Trigonal Au2Ni2In from first principles

Au2Ni2In was modelled from Au2Cu2In (P3m1; itself made from Au by substitution) by replacing Cu by Ni.

We optimised the atoms and lattice with plane-wave PBEsol in VASP, keeping the symmetry. For comparison we relaxed it with the machine-learned potential PET-OMat-S.

Computing times, on virtual CPUs of a shared server
Method | k-points | Work | Runs | Total CPU time
PBEsol (VASP) | 13×13×2 | 4 cells of 10 atoms, relaxed | 27 | 2.9 h
PET-OMat-S | n/a | 4 cells of 10 atoms, relaxed, some with phonons and elastic constants | 205 | 1.4 min
This crystal was computed as one of a series. A total includes any relaxation, mostly from another method's geometry, and further runs for band edges, spin states, other properties or references, whose cells and meshes can differ.

A machine-learned potential finds that this structure, once disturbed, distorts and gains at least 105 meV per atom. The density of states is a broadened average over interpolated bands, and can be 20% or more from the value at the Fermi level itself. The spins were started parallel, and another order may lie lower.

The crystal is trigonal (P3m1). Its primitive cell in POSCAR format:
Au2Ni2In
1.0
2.8646 0 0
-1.4323 2.4809 0
0 0 21.7337
Ni In Au
4 2 4
Direct
0.6667 0.3333 0.1435
0.6667 0.3333 0.3335
0.6667 0.3333 0.9543
0 0 0.8744
0 0 0.0501
0 0 0.6586
0 0 0.2389
0.6667 0.3333 0.5405
0 0 0.428
0.6667 0.3333 0.7783

Method | Formation energy (eV/atom) | Spin moment per atom (μB) | Volume per atom (Å³) | Density of states at E_F (states/eV per atom)
PBEsol | 0.182 | 0.14 | 15.45 | 0.99
PET-OMat-S | 0.180 | n/a | 16.27 | n/a

It has no band gap in PBEsol, and the states at the Fermi level are mainly Ni d.

At 0 K, PET-OMat-S finds almost no stiffness against one strain. In PBEsol it is unstable against its elements.